Crystal record: La4Au2Zn3Ag3 (Fmm2)

This crystal was built from La2AuAg3 (Pmm2) by replacing 50% of the Ag by Zn in an ordered pattern.

The geometry is from r2SCAN (our DFT code, 500 eV cutoff) under symmetry constraints. Values from the hybrid HSE06 (our DFT code), PBEsol (our DFT code) and the machine-learned potential MACE-MPA-0 follow a separate relaxation.

Computing times, on virtual CPUs of a shared AMD EPYC server
Method | k-points | One run
r2SCAN (our DFT code) | 6×6×6 | 3.4 min on 1 CPU
PBEsol (our DFT code) | 6×6×6 | 1.9 min on 1 CPU
rMS-RPBEl (VASP) | 6×6×6 | not given
r2SCAN+SOC (our DFT code) | 6×6×6 | 2.8 min on 4 CPUs
HSE06 (our DFT code) | 6×6×6 | 2 min on 12 CPUs
HSE03 (our DFT code) | 6×6×6 | 82 s on 16 CPUs
MACE-MPA-0 | n/a | under 1 s on 1 CPU
One run is the wall time to compute the 12-atom cell from scratch, at fixed geometry with those k-points, plus any analysis of its bands, orbitals and charges, which differs between methods.

HSE06 tends to make a metal's bands too wide and its moments too large, so a GGA is often nearer to measurement. The density of states is a broadened average over interpolated bands, and can be 20% or more from the value at the Fermi level itself.

data_La4Au2Zn3Ag3
_symmetry_space_group_name_H-M 'Fmm2'
_symmetry_Int_Tables_number 42
_cell_length_a 7.57
_cell_length_b 9.316
_cell_length_c 16.229
_cell_angle_alpha 90
_cell_angle_beta 90
_cell_angle_gamma 90
loop_
_atom_site_label
_atom_site_fract_x
_atom_site_fract_y
_atom_site_fract_z
Zn1 0 0.2476 0.3381
Ag1 0 0.2589 0.1736
Zn2 0 0 0.5865
Ag2 0 0 0.0887
La1 0.25 0.25 0.4999
La2 0.2477 0 0.2593
Au1 0 0 0.9155
Au2 0 0 0.4222

Method | Formation energy (eV/atom) | Volume per atom (Å³) | Density of states within 0.4 eV of E_F (states/eV per atom)
r2SCAN | −0.518 | 23.84 | 0.71
HSE06 | −0.499 | 24.06 | 0.58
PBEsol | −0.467 | 22.63 | 0.72
MACE-MPA-0 | −0.503 | 24.22 | n/a

It has no band gap in r2SCAN. It has none in HSE06 or HSE03 either.

At 0 K, r2SCAN finds a vibration that is very soft or unstable.